Relaxed structures from a DFT study of Er on Al's site in AlN (P63mc)

They can include metastable forms and reference structures, such as a clean host or a free molecule. Learned potentials proposed many of the starting structures, and made any amorphous part.

A periodic cell (Al31ErN32), relaxed in r2SCAN:
64
Lattice="7.7677 2.6908 -4.9791 -1.5535 8.0724 -4.9791 7.7677 2.6908 4.9791" pbc="T T T"
N 4.659 9.881 -8.055
N 7.775 9.87 -8.05
Al 3.117 8.969 -7.46
Al 6.211 8.985 -7.467
N 4.677 6.27 -5.556
N 7.76 6.524 -5.649
N 3.159 8.959 -5.568
N 6.205 9.019 -5.575
N 9.346 9.001 -5.569
N 10.858 11.622 -5.569
Er 7.767 4.483 -5.034
Al 3.115 7.169 -4.983
Al 6.194 7.243 -4.976
Al 9.331 7.23 -4.978
Al 4.668 9.873 -4.966
Al 7.777 9.854 -4.976
Al 10.879 9.863 -4.964
Al 12.386 12.52 -4.978
N 1.571 4.496 -3.084
N 4.658 4.482 -3.069
N 10.874 4.475 -3.071
N 3.109 7.174 -3.088
N 6.213 7.178 -3.069
N 9.307 7.168 -3.076
N 12.393 7.191 -3.09
N 4.659 9.844 -3.084
N 7.771 9.836 -3.091
N 10.872 9.867 -3.065
N 13.949 9.889 -3.089
N 7.766 4.486 -2.861
Al 3.103 3.584 -2.482
Al -0.008 3.651 -2.528
Al 1.566 6.281 -2.483
Al 4.658 6.279 -2.495
Al 10.86 6.272 -2.489
Al 3.11 8.956 -2.483
Al 6.215 8.974 -2.482
Al 9.326 8.96 -2.482
Al 12.424 8.971 -2.478
Al 6.192 3.582 -2.422
Al 9.339 3.577 -2.419
Al 7.76 6.3 -2.422
N 1.773 0.77 -0.671
N 13.765 6.161 -0.669
N 3.092 3.577 -0.58
N 4.655 6.281 -0.596
N 10.827 6.26 -0.596
N 9.354 8.928 -0.589
N 6.215 8.986 -0.58
N 6.188 3.594 -0.527
N 9.331 3.581 -0.526
N 7.748 6.299 -0.527
Al 3.173 1.773 0.003
Al 4.634 4.498 0.006
Al 7.762 4.489 0.02
Al 10.89 4.481 0.003
Al 6.188 7.191 0.006
Al 9.32 7.164 0.013
Al 12.359 7.158 0.002
Al 7.817 9.82 0.002
N 10.902 4.496 1.889
N 7.763 4.487 1.979
Al 9.375 3.556 2.447
Al 6.155 3.562 2.452

A periodic cell (Al31ErN32, charge +2), relaxed in r2SCAN:
64
Lattice="7.7677 2.6908 -4.9791 -1.5535 8.0724 -4.9791 7.7677 2.6908 4.9791" pbc="T T T"
N 7.767 9.816 -8.07
N 4.639 9.742 -7.837
Al 3.074 8.894 -7.4
Al 6.235 8.928 -7.415
N 7.775 6.625 -5.697
Er 7.854 4.53 -5.575
N 6.241 9.007 -5.552
N 9.385 9.041 -5.58
N 4.706 6.251 -5.534
N 3.14 8.935 -5.529
N 10.957 11.732 -5.536
Al 3.114 7.153 -4.966
Al 6.203 7.247 -4.963
Al 9.331 7.267 -4.972
Al 4.678 9.783 -5.025
Al 7.797 9.861 -5.016
Al 10.894 9.927 -4.942
Al 4.615 4.558 -4.724
Al 12.483 12.494 -4.732
N 6.307 3.65 -4.52
N 7.488 4.328 -3.239
N 1.567 4.51 -3.149
N 10.843 4.476 -3.056
N 9.286 7.116 -3.083
N 3.1 7.218 -3.076
N 6.166 7.205 -3.07
N 12.378 7.198 -3.13
N 7.781 9.812 -3.132
N 10.857 9.83 -3.054
N 4.661 9.869 -3.1
N 13.943 9.872 -3.131
N 4.528 4.541 -2.837
Al 9.312 3.508 -2.555
Al -0.005 3.763 -2.591
Al 7.684 6.291 -2.564
Al 3.018 3.562 -2.451
Al 1.589 6.291 -2.494
Al 10.877 6.272 -2.48
Al 9.319 8.919 -2.49
Al 3.119 8.994 -2.462
Al 6.209 9.003 -2.479
Al 12.424 8.957 -2.471
Al 6.028 3.487 -2.4
Al 4.614 6.347 -2.428
N 1.858 0.721 -0.71
N 7.774 6.261 -0.65
N 3.037 3.549 -0.565
N 9.332 3.613 -0.638
N 4.652 6.344 -0.564
N 10.97 6.296 -0.577
N 9.371 8.907 -0.61
N 6.224 9.018 -0.574
N 6.197 3.605 -0.399
Al 4.54 4.56 -0.08
Al 9.367 7.155 -0.05
Al 3.18 1.762 0.032
Al 7.842 4.524 -0.038
Al 10.931 4.509 -0.028
Al 6.21 7.199 -0.031
Al 7.846 9.796 -0.008
Al 6.176 3.601 1.731
N 10.921 4.49 1.858
N 7.81 4.507 1.981
Al 9.481 3.483 2.394

A periodic cell (Al31ErN32, charge -2), relaxed in r2SCAN:
64
Lattice="7.7677 2.6908 -4.9791 -1.5535 8.0724 -4.9791 7.7677 2.6908 4.9791" pbc="T T T"
N 4.702 9.856 -8.076
N 7.776 9.858 -8.03
Al 6.243 8.941 -7.455
N 7.7 6.654 -5.578
N 3.169 8.959 -5.587
N 9.352 9.029 -5.564
N 6.192 9.054 -5.565
N 10.883 11.612 -5.603
N 4.666 6.266 -5.548
Er 7.859 4.538 -5.202
Al 3.1 7.164 -4.998
Al 9.321 7.246 -4.975
Al 4.658 9.9 -4.986
Al 7.771 9.893 -4.954
Al 10.898 9.866 -4.966
Al 12.405 12.517 -4.989
Al 6.148 7.285 -4.944
N 1.574 4.591 -3.164
N 4.593 4.452 -3.058
N 10.88 4.478 -3.075
N 3.106 7.179 -3.103
N 9.296 7.199 -3.075
N 12.382 7.191 -3.09
N 4.643 9.829 -3.103
N 14.024 9.842 -3.066
N 7.769 9.915 -3.075
N 10.912 9.852 -3.072
N 6.179 7.197 -3.048
N 7.762 4.499 -2.944
Al 6.175 3.584 -2.501
Al 9.319 3.584 -2.474
Al 1.566 6.296 -2.482
Al 4.637 6.252 -2.493
Al 7.747 6.301 -2.473
Al 10.845 6.284 -2.514
Al 3.111 8.948 -2.502
Al 6.23 9.006 -2.482
Al 9.314 9.006 -2.5
Al 12.474 8.96 -2.474
Al 10.921 11.647 -2.506
Al 0.199 3.517 -2.44
Al 2.895 3.457 -2.407
N 13.769 6.157 -0.674
N 1.84 0.655 -0.594
N 6.167 3.589 -0.615
N 9.323 3.595 -0.586
N 10.832 6.249 -0.629
N 4.668 6.282 -0.593
N 7.753 6.283 -0.58
N 9.368 8.908 -0.625
N 6.223 8.96 -0.578
N 3.119 3.604 -0.5
Al 3.165 1.769 -0.009
Al 4.657 4.504 0.004
Al 7.732 4.468 -0.027
Al 10.901 4.466 -0.04
Al 12.352 7.139 0.024
Al 6.218 7.164 0.031
Al 9.323 7.156 -0.026
Al 7.832 9.756 0.029
N 7.627 4.401 1.846
N 10.999 4.44 1.802
Al 6.114 3.537 2.439
Al 9.368 3.795 2.537

A periodic cell (Al31ErN32, charge -2, atomic moments summing to 0.9 μB), relaxed in r2SCAN:
64
Lattice="7.7677 2.6908 -4.9791 -1.5535 8.0724 -4.9791 7.7677 2.6908 4.9791" pbc="T T T"
N 4.678 9.858 -8.06
N 7.775 9.861 -8.049
Al 3.145 8.95 -7.461
Al 6.227 8.968 -7.461
N 7.755 6.707 -5.552
N 3.161 8.966 -5.567
N 9.377 9.033 -5.565
N 6.183 9.061 -5.571
N 10.875 11.603 -5.579
N 4.661 6.278 -5.513
Er 7.769 4.551 -5.231
Al 3.101 7.172 -4.979
Al 9.349 7.267 -4.954
Al 4.656 9.913 -4.966
Al 7.784 9.868 -4.983
Al 12.398 12.499 -4.971
Al 6.172 7.287 -4.946
Al 10.908 9.862 -4.946
N 1.535 4.511 -3.111
N 4.6 4.469 -3.061
N 10.879 4.477 -3.082
N 3.095 7.179 -3.089
N 9.321 7.187 -3.06
N 12.365 7.17 -3.126
N 4.646 9.876 -3.085
N 7.798 9.855 -3.095
N 13.995 9.9 -3.116
N 7.751 4.502 -2.95
N 6.18 7.207 -3.049
N 10.932 9.842 -3.044
Al 2.998 3.527 -2.459
Al 6.185 3.589 -2.5
Al 9.315 3.588 -2.492
Al 1.556 6.27 -2.478
Al 4.639 6.272 -2.497
Al 7.752 6.3 -2.485
Al 10.856 6.272 -2.496
Al 3.115 8.963 -2.487
Al 6.216 9.013 -2.49
Al 9.348 8.974 -2.476
Al -0.002 3.534 -2.435
Al 12.541 8.916 -2.439
N 1.81 0.704 -0.651
N 3.096 3.585 -0.559
N 6.171 3.598 -0.612
N 9.349 3.577 -0.608
N 13.723 6.103 -0.638
N 4.665 6.278 -0.601
N 7.752 6.282 -0.59
N 10.822 6.252 -0.606
N 9.358 8.912 -0.592
N 6.222 8.975 -0.594
Al 7.764 4.458 -0.055
Al 3.156 1.769 -0.007
Al 4.644 4.492 -0.015
Al 10.899 4.465 -0.027
Al 9.303 7.146 0.005
Al 12.357 7.144 0.016
Al 6.216 7.175 -0.004
Al 7.818 9.793 0.012
N 7.77 4.36 1.804
N 10.955 4.46 1.844
Al 6.154 3.643 2.483
Al 9.387 3.627 2.469

A periodic cell (Al31ErN32, charge -4), relaxed in r2SCAN:
64
Lattice="7.7677 2.6908 -4.9791 -1.5535 8.0724 -4.9791 7.7677 2.6908 4.9791" pbc="T T T"
N 4.595 9.824 -7.93
N 7.828 9.72 -7.806
Al 3.015 8.975 -7.379
Al 6.193 8.978 -7.417
N 7.75 6.571 -5.65
N 4.636 6.293 -5.527
N 9.431 8.944 -5.503
N 3.062 8.97 -5.474
N 6.142 8.99 -5.546
N 10.995 11.617 -5.484
Er 7.925 4.381 -5.179
Al 7.792 9.815 -5.11
Al 6.194 7.223 -4.962
Al 9.335 7.15 -4.903
Al 3.059 7.193 -4.92
Al 4.609 9.855 -4.945
Al 10.913 9.87 -4.899
Al 12.58 12.625 -4.865
Al -0.121 7.347 -4.842
N 7.762 9.768 -3.234
N 1.591 4.469 -3.054
N 4.656 4.477 -3.058
N 6.21 7.166 -3.074
N 12.377 7.229 -3.084
N 4.702 9.85 -3.078
N 13.921 9.885 -3.07
N 3.145 7.164 -3.023
N 9.317 7.211 -2.996
N 10.844 9.872 -2.999
N 11.05 4.527 -2.824
Al 9.313 3.607 -2.748
N 7.686 4.551 -2.575
Al 3.107 3.539 -2.476
Al 4.688 6.259 -2.457
Al 6.248 8.973 -2.499
Al 6.195 3.552 -2.429
Al 1.623 6.226 -2.394
Al 7.767 6.331 -2.397
Al 10.874 6.301 -2.423
Al 3.21 8.961 -2.375
Al 9.262 9.022 -2.402
Al 12.399 8.987 -2.443
N 1.853 0.704 -1.11
N 13.708 6.177 -0.711
N 3.104 3.561 -0.585
N 4.673 6.251 -0.561
N 10.814 6.338 -0.556
N 6.232 8.893 -0.64
N 6.133 3.553 -0.512
N 9.371 3.567 -0.523
N 7.761 6.356 -0.497
N 9.284 8.993 -0.497
Al 7.761 4.486 -0.228
Al 10.952 4.495 -0.119
Al 4.614 4.465 0.021
Al 6.197 7.188 0.026
Al 12.377 7.169 0.021
Al 2.929 1.713 0.136
Al 9.301 7.223 0.056
N 10.939 4.531 1.759
N 7.715 4.518 1.854
Al 9.355 3.557 2.129
Al 6.154 3.58 2.43
Al 7.753 6.333 2.451

A periodic cell (Al31ErN32, charge -4, atomic moments summing to 1.1 μB), relaxed in r2SCAN:
64
Lattice="7.7677 2.6908 -4.9791 -1.5535 8.0724 -4.9791 7.7677 2.6908 4.9791" pbc="T T T"
N 4.616 9.842 -7.968
N 7.797 9.674 -7.795
Al 6.177 8.945 -7.408
Al 3.031 8.986 -7.4
N 7.703 6.539 -5.687
N 4.617 6.303 -5.529
N 9.416 8.904 -5.497
N 3.063 8.981 -5.495
N 6.126 8.989 -5.535
N 10.979 11.611 -5.498
Al 7.79 9.796 -5.102
Er 7.939 4.386 -4.95
Al 6.181 7.217 -4.968
Al 9.326 7.053 -4.911
Al 3.047 7.209 -4.919
Al 4.604 9.861 -4.936
Al 10.898 9.853 -4.912
Al 12.537 12.614 -4.911
Al -0.023 7.381 -4.837
N 7.762 9.791 -3.224
N 1.584 4.453 -3.066
N 4.666 4.484 -3.068
N 6.216 7.171 -3.068
N 12.388 7.235 -3.087
N 4.703 9.855 -3.067
N 13.91 9.871 -3.086
N 3.127 7.163 -3.022
N 9.319 7.225 -2.989
N 10.846 9.882 -3.012
N 11.055 4.555 -2.817
Al 9.392 3.546 -2.661
N 7.717 4.514 -2.627
Al 3.114 3.541 -2.484
Al 4.683 6.265 -2.464
Al 6.256 8.986 -2.484
Al 6.186 3.558 -2.405
Al 1.604 6.198 -2.388
Al 7.778 6.317 -2.405
Al 10.877 6.322 -2.428
Al 3.201 8.964 -2.389
Al 9.268 9.026 -2.421
Al 12.394 8.989 -2.448
N 1.773 0.769 -1.091
N 13.723 6.203 -0.707
N 3.152 3.571 -0.61
N 4.677 6.268 -0.574
N 10.813 6.343 -0.555
N 6.25 8.936 -0.61
N 6.149 3.56 -0.518
N 9.378 3.554 -0.548
N 7.759 6.348 -0.517
N 9.289 8.999 -0.515
Al 7.768 4.484 -0.187
Al 10.945 4.499 -0.123
Al 4.628 4.48 0.017
Al 6.201 7.204 0.017
Al 9.297 7.226 0.044
Al 12.375 7.182 0.011
Al 2.917 1.709 0.142
N 7.711 4.517 1.794
N 10.936 4.526 1.755
Al 9.336 3.578 2.147
Al 6.17 3.595 2.442
Al 7.739 6.311 2.442

A periodic cell (Al31ErN32, charge -3, atomic moments summing to 0.6 μB), relaxed in r2SCAN:
64
Lattice="7.7677 2.6908 -4.9791 -1.5535 8.0724 -4.9791 7.7677 2.6908 4.9791" pbc="T T T"
N 4.632 9.858 -7.987
N 7.805 9.714 -7.846
Al 3.047 8.987 -7.401
Al 6.192 8.959 -7.416
N 7.747 6.54 -5.642
N 4.646 6.286 -5.525
N 9.407 8.942 -5.514
N 3.087 8.978 -5.496
N 6.144 8.989 -5.545
N 10.94 11.598 -5.515
Er 7.92 4.396 -5.097
Al 7.782 9.819 -5.093
Al 4.609 4.476 -4.949
Al 9.338 7.145 -4.915
Al 3.075 7.193 -4.935
Al 6.195 7.222 -4.949
Al -0.012 7.339 -4.859
Al 4.622 9.862 -4.935
Al 10.897 9.853 -4.909
Al 12.461 12.555 -4.915
N 7.763 9.785 -3.217
N 1.582 4.462 -3.062
N 4.646 4.486 -3.051
N 6.206 7.187 -3.05
N 12.391 7.219 -3.071
N 4.694 9.852 -3.062
N 13.925 9.875 -3.071
N 3.129 7.162 -3.038
N 9.313 7.203 -3.008
N 10.855 9.878 -3.009
N 11.023 4.527 -2.866
Al 9.323 3.586 -2.688
N 7.675 4.538 -2.726
Al 3.105 3.546 -2.475
Al -0.017 3.643 -2.517
Al 4.677 6.269 -2.456
Al 6.249 8.992 -2.475
Al 6.179 3.579 -2.408
Al 1.606 6.222 -2.409
Al 7.757 6.312 -2.407
Al 10.871 6.302 -2.436
Al 3.181 8.951 -2.41
Al 9.275 9.012 -2.422
Al 12.406 8.981 -2.442
N 1.85 0.725 -1.072
N 13.743 6.163 -0.662
N 3.121 3.571 -0.584
N 4.675 6.27 -0.559
N 10.822 6.328 -0.566
N 6.235 8.965 -0.584
N 6.158 3.568 -0.511
N 9.343 3.574 -0.55
N 7.756 6.336 -0.511
N 9.303 8.981 -0.517
Al 7.758 4.49 -0.107
Al 10.921 4.495 -0.114
Al 4.628 4.477 0.028
Al 6.204 7.207 0.028
Al 9.305 7.21 0.044
Al 2.959 1.722 0.12
N 10.943 4.528 1.762
N 7.723 4.51 1.877
Al 9.37 3.559 2.169
Al 6.157 3.574 2.461

A periodic cell (Al31ErN32, charge -1, atomic moments summing to 0.6 μB), relaxed in r2SCAN:
64
Lattice="7.7677 2.6908 -4.9791 -1.5535 8.0724 -4.9791 7.7677 2.6908 4.9791" pbc="T T T"
N 7.803 9.843 -8.003
N 4.641 9.854 -8.015
Al 3.105 8.962 -7.46
Al 6.215 8.984 -7.472
N 7.767 6.525 -5.653
N 4.65 6.284 -5.571
N 3.16 8.958 -5.568
N 6.213 9.009 -5.581
N 9.371 9.001 -5.566
N 10.915 11.655 -5.559
Er 7.765 4.383 -5.04
Al 3.082 7.175 -4.981
Al 6.2 7.225 -5
Al 9.329 7.229 -4.982
Al 7.79 9.849 -4.999
Al 4.675 9.866 -4.99
Al 10.896 9.887 -4.97
Al 12.516 12.592 -4.956
Al -0.083 7.201 -4.95
N 1.578 4.491 -3.089
N 4.667 4.478 -3.086
N 10.881 4.475 -3.074
N 3.121 7.177 -3.086
N 6.216 7.16 -3.105
N 9.305 7.178 -3.079
N 12.379 7.196 -3.12
N 4.664 9.845 -3.115
N 7.769 9.835 -3.119
N 10.861 9.863 -3.068
N 13.951 9.879 -3.097
N 7.775 4.503 -2.832
Al -0.003 3.646 -2.523
Al 3.111 3.578 -2.498
Al 1.586 6.274 -2.477
Al 4.668 6.275 -2.505
Al 10.853 6.277 -2.495
Al 3.13 8.965 -2.471
Al 6.215 8.954 -2.518
Al 9.308 8.969 -2.466
Al 12.415 8.971 -2.49
Al 6.214 3.569 -2.444
Al 9.333 3.565 -2.433
Al 7.761 6.302 -2.43
N 1.835 0.796 -0.737
N 13.697 6.186 -0.738
N 6.215 8.886 -0.655
N 3.097 3.582 -0.596
N 4.651 6.268 -0.608
N 10.804 6.279 -0.606
N 9.296 8.963 -0.571
N 6.194 3.591 -0.54
N 9.351 3.582 -0.535
N 7.755 6.287 -0.534
Al 3.185 1.78 -0.006
Al 4.636 4.494 -0.015
Al 7.774 4.483 0.001
Al 10.919 4.492 -0.019
Al 6.191 7.16 -0.007
Al 9.298 7.19 0.009
Al 12.343 7.171 -0.019
N 10.911 4.5 1.859
N 7.764 4.484 1.958
Al 6.143 3.564 2.417
Al 9.386 3.558 2.414

A periodic cell (Al77ErN78), relaxed in r2SCAN:
156
Lattice="10.8748 2.6908 4.9791 6.2141 5.3816 -9.9581 -1.5535 8.0724 9.9581" pbc="T T T"
Al 7.79 6.269 -7.393
N 10.866 6.274 -5.551
N 4.639 6.267 -5.514
N 7.784 6.27 -5.508
Al 4.658 4.478 -4.951
Al 6.211 7.18 -4.982
Al 12.416 7.169 -4.967
Al 7.768 4.482 -4.944
Al 9.327 7.178 -4.946
N 4.666 4.482 -3.056
N 6.214 7.179 -3.074
N 12.426 7.174 -3.062
N 15.534 7.176 -3.067
N 7.775 9.861 -3.061
N 10.87 9.869 -3.066
N 13.98 9.864 -3.069
N 7.77 4.48 -3.048
N 9.329 7.175 -3.05
Al 3.11 3.589 -2.481
Al 6.215 3.583 -2.472
Al 4.664 6.282 -2.481
Al 7.764 6.282 -2.484
Al 10.877 6.274 -2.462
Al 13.981 6.277 -2.478
Al 6.215 8.969 -2.48
Al 9.325 8.969 -2.469
Al 12.422 8.972 -2.477
Al 15.513 8.958 -2.419
N 3.099 3.585 -0.576
N 6.214 3.584 -0.577
N 4.664 6.28 -0.579
N 7.764 6.282 -0.587
N 10.881 6.268 -0.556
N 13.986 6.278 -0.585
N 6.216 8.969 -0.577
N 9.331 8.959 -0.577
N 12.428 8.973 -0.581
N 7.807 11.616 -0.577
N 4.666 11.677 -0.574
N 10.887 11.652 -0.576
N 13.987 11.66 -0.575
Al 3.185 1.778 0.01
Al 4.661 4.486 0.009
Al 7.759 4.493 -0.001
Al 3.127 7.2 0.015
Al 6.215 7.177 0.011
Al 9.317 7.174 -0.001
Al 12.44 7.182 0.002
Al 7.781 9.844 0.014
Al 4.668 9.876 0.013
Al 10.876 9.861 0.015
Al 13.973 9.87 0.028
Al 6.272 12.509 0.011
Al 9.338 12.55 0.012
Al 12.433 12.554 0.013
Al 10.88 4.482 0.056
N 3.109 1.793 1.915
N 1.549 4.49 1.911
N 4.649 4.49 1.906
N 7.74 4.496 1.886
N 3.112 7.182 1.912
N 6.21 7.179 1.913
N 9.3 7.191 1.887
N 12.453 7.196 1.889
N 4.663 9.872 1.912
N 7.761 9.87 1.912
N 10.874 9.864 1.915
N 13.985 9.878 1.921
N 12.426 12.548 1.911
N 6.217 12.562 1.915
N 9.321 12.557 1.914
N 15.532 12.56 1.925
N 10.878 4.484 1.998
N 0 1.796 2.127
Al 3.101 3.589 2.502
Al 6.197 3.59 2.502
Al 9.258 3.553 2.461
Al 1.559 6.285 2.501
Al 4.659 6.281 2.504
Al 7.764 6.281 2.493
Al 10.877 6.351 2.459
Al 3.112 8.972 2.501
Al 6.213 8.972 2.504
Al 9.313 8.979 2.504
Al 12.436 8.984 2.507
Al 4.662 11.665 2.504
Al 7.769 11.661 2.508
Al 10.872 11.658 2.505
Al 13.982 11.666 2.513
Al 9.325 14.349 2.509
Al 12.424 14.337 2.508
N 9.093 3.459 4.315
N 10.875 6.54 4.314
N -0.005 3.615 4.443
N 3.087 3.585 4.404
N 6.15 3.582 4.4
N 1.562 6.281 4.398
N 4.657 6.282 4.404
N 7.769 6.275 4.399
N 3.113 8.971 4.396
N 6.213 8.972 4.404
N 9.294 9.02 4.402
N 12.453 9.027 4.404
N 4.661 11.666 4.406
N 7.759 11.672 4.407
N 10.863 11.658 4.404
N 13.989 11.678 4.411
N 12.394 14.304 4.406
Er 10.875 4.484 4.925
Al 1.552 4.493 5.006
Al 4.629 4.489 4.994
Al 7.692 4.467 4.985
Al 3.108 7.183 4.993
Al 6.211 7.177 4.991
Al 9.297 7.244 4.983
Al 12.449 7.249 4.987
Al 1.565 9.87 4.979
Al 4.661 9.869 4.989
Al 7.752 9.889 4.999
Al 10.87 9.875 4.992
Al 12.414 12.534 5.001
Al 9.316 12.557 4.999
Al 13.932 15.196 4.988
N 0.01 7.148 6.868
N 3.111 7.178 6.893
N 6.216 7.176 6.89
N 9.32 7.177 6.886
N 1.584 9.876 6.867
N 4.673 9.868 6.885
N 7.769 9.874 6.899
N 10.875 9.868 6.896
N 9.321 12.557 6.901
N 12.425 12.551 6.902
Al 0.067 8.933 7.441
Al 1.565 6.267 7.486
Al 4.664 6.278 7.485
Al 7.768 6.278 7.481
Al 10.872 6.307 7.538
Al 3.126 8.972 7.482
Al 6.219 8.969 7.481
Al 9.321 8.97 7.479
Al 7.772 11.663 7.499
Al 10.87 11.659 7.494
N 0.231 8.843 9.295
N 3.172 8.964 9.38
N 6.231 8.965 9.377
N 9.326 8.968 9.373
N 7.776 11.664 9.405
N 10.873 11.66 9.4
Al 9.314 7.184 9.988
Al 4.694 9.867 9.978
Al 7.776 9.856 9.961
Al 10.88 9.854 9.96
N 7.765 9.839 11.849
N 4.666 9.867 11.877
Al 9.325 8.972 12.459

A periodic cell (Al31ErN32), relaxed in HSE06:
64
Lattice="7.7677 2.6908 -4.9791 -1.5535 8.0724 -4.9791 7.7677 2.6908 4.9791" pbc="T T T"
N 4.659 9.884 -8.059
N 7.775 9.872 -8.051
Al 3.119 8.968 -7.463
Al 6.21 8.988 -7.468
N 7.762 6.546 -5.653
N 4.678 6.266 -5.557
N 3.164 8.958 -5.572
N 6.206 9.023 -5.576
N 9.343 9.007 -5.572
N 10.853 11.621 -5.572
Er 7.77 4.484 -5.037
Al 3.12 7.168 -4.984
Al 6.193 7.25 -4.978
Al 9.335 7.238 -4.981
Al 4.669 9.872 -4.965
Al 7.776 9.859 -4.974
Al 10.877 9.864 -4.967
Al 12.379 12.513 -4.982
N 1.573 4.499 -3.085
N 4.659 4.482 -3.069
N 10.874 4.474 -3.072
N 3.113 7.171 -3.09
N 6.216 7.177 -3.07
N 9.304 7.168 -3.08
N 12.389 7.189 -3.088
N 4.657 9.842 -3.085
N 7.772 9.834 -3.09
N 10.874 9.866 -3.068
N 13.95 9.892 -3.089
N 7.764 4.485 -2.838
Al 3.103 3.584 -2.482
Al -0.007 3.656 -2.529
Al 1.567 6.285 -2.486
Al 4.661 6.279 -2.493
Al 10.855 6.271 -2.489
Al 3.108 8.953 -2.486
Al 6.214 8.973 -2.482
Al 9.328 8.959 -2.484
Al 12.426 8.97 -2.48
Al 6.19 3.581 -2.414
Al 9.34 3.577 -2.413
Al 7.761 6.301 -2.414
N 1.79 0.758 -0.676
N 13.747 6.149 -0.675
N 3.093 3.577 -0.58
N 4.654 6.282 -0.594
N 10.823 6.259 -0.596
N 9.361 8.925 -0.592
N 6.215 8.987 -0.581
N 6.185 3.592 -0.523
N 9.326 3.585 -0.523
N 7.748 6.298 -0.522
Al 3.18 1.77 0
Al 4.634 4.499 0.009
Al 7.757 4.489 0.027
Al 10.885 4.481 0.004
Al 6.189 7.191 0.008
Al 9.318 7.165 0.014
Al 12.353 7.154 0.002
Al 7.825 9.812 0
N 10.904 4.496 1.889
N 7.764 4.487 1.985
Al 6.15 3.559 2.449
Al 9.38 3.553 2.446

A periodic cell (Al31ErN32, charge -1, net moment 1 μB), relaxed in HSE06:
64
Lattice="7.7677 2.6908 -4.9791 -1.5535 8.0724 -4.9791 7.7677 2.6908 4.9791" pbc="T T T"
N 7.802 9.845 -8.004
N 4.642 9.855 -8.015
Al 3.106 8.962 -7.459
Al 6.215 8.986 -7.468
N 7.766 6.537 -5.661
N 4.652 6.281 -5.57
N 3.162 8.959 -5.566
N 6.211 9.015 -5.576
N 9.371 9.002 -5.566
N 10.909 11.646 -5.561
Er 7.769 4.405 -5.045
Al -0.07 7.194 -4.953
Al 3.085 7.175 -4.984
Al 6.198 7.231 -5.002
Al 9.33 7.231 -4.985
Al 7.791 9.849 -4.997
Al 4.673 9.868 -4.985
Al 10.896 9.883 -4.969
Al 12.506 12.585 -4.958
N 1.58 4.49 -3.089
N 4.667 4.476 -3.087
N 10.879 4.475 -3.074
N 3.119 7.175 -3.087
N 6.217 7.157 -3.106
N 9.303 7.177 -3.08
N 12.378 7.198 -3.119
N 4.664 9.844 -3.111
N 7.767 9.835 -3.117
N 10.861 9.864 -3.068
N 13.948 9.883 -3.098
N 7.775 4.503 -2.829
Al 3.111 3.577 -2.496
Al -0.004 3.65 -2.528
Al 1.583 6.273 -2.478
Al 4.667 6.274 -2.508
Al 10.853 6.277 -2.496
Al 3.128 8.963 -2.472
Al 6.215 8.951 -2.516
Al 9.308 8.969 -2.466
Al 12.414 8.973 -2.489
Al 6.212 3.57 -2.437
Al 9.335 3.566 -2.428
Al 7.761 6.303 -2.424
N 1.831 0.793 -0.738
N 13.7 6.183 -0.739
N 6.216 8.889 -0.652
N 3.097 3.579 -0.594
N 4.653 6.267 -0.61
N 10.805 6.276 -0.607
N 9.306 8.954 -0.573
N 6.19 3.591 -0.537
N 9.352 3.58 -0.533
N 7.754 6.288 -0.529
Al 3.183 1.776 -0.009
Al 4.633 4.495 -0.013
Al 7.775 4.482 -0.003
Al 10.92 4.489 -0.019
Al 6.19 7.162 -0.008
Al 9.3 7.187 0.009
Al 12.343 7.167 -0.021
N 10.913 4.501 1.859
N 7.764 4.486 1.955
Al 6.142 3.566 2.415
Al 9.387 3.56 2.412

A periodic cell (Al31ErN32, charge +1, net moment 1 μB), relaxed in HSE06:
64
Lattice="7.7677 2.6908 -4.9791 -1.5535 8.0724 -4.9791 7.7677 2.6908 4.9791" pbc="T T T"
N 4.669 9.886 -8.043
N 7.785 9.873 -8.046
Al 3.117 8.971 -7.451
Al 6.231 8.987 -7.459
N 4.697 6.269 -5.555
N 7.782 6.51 -5.631
N 3.156 8.964 -5.564
N 6.217 9.016 -5.57
N 9.348 9.006 -5.567
N 10.856 11.631 -5.576
Er 7.686 4.448 -5.089
Al 0.066 7.137 -4.965
Al 3.124 7.179 -4.979
Al 9.348 7.233 -4.968
Al 6.21 7.252 -4.962
Al 4.674 9.864 -4.975
Al 7.784 9.864 -4.971
Al 10.883 9.854 -4.958
Al 4.519 4.514 -4.934
Al 12.399 12.425 -4.934
N 1.583 4.5 -3.086
N 4.672 4.486 -3.06
N 10.881 4.48 -3.068
N 3.121 7.172 -3.086
N 6.224 7.182 -3.064
N 9.314 7.176 -3.071
N 12.391 7.198 -3.091
N 4.664 9.834 -3.088
N 7.78 9.848 -3.083
N 10.883 9.875 -3.064
N 13.966 9.893 -3.085
N 7.763 4.486 -2.896
Al 3.108 3.586 -2.471
Al 0.008 3.668 -2.525
Al 1.575 6.287 -2.481
Al 4.67 6.291 -2.482
Al 10.856 6.273 -2.498
Al 3.107 8.953 -2.496
Al 6.23 8.974 -2.482
Al 9.334 8.965 -2.481
Al 12.434 8.982 -2.482
Al 6.204 3.587 -2.401
Al 9.339 3.583 -2.433
Al 7.771 6.298 -2.433
N 1.752 0.797 -0.65
N 13.616 6.062 -0.721
N 3.104 3.587 -0.578
N 4.667 6.292 -0.588
N 10.832 6.257 -0.6
N 9.366 8.941 -0.589
N 6.229 8.994 -0.577
N 6.201 3.598 -0.509
N 9.327 3.589 -0.533
N 7.762 6.291 -0.534
Al 3.172 1.787 0.01
Al 4.637 4.508 -0.001
Al 7.775 4.493 0.029
Al 10.879 4.478 0.009
Al 6.21 7.186 0.009
Al 9.315 7.177 0.013
N 10.906 4.5 1.892
N 7.762 4.489 2.011
Al 6.151 3.557 2.337
Al 9.389 3.558 2.458
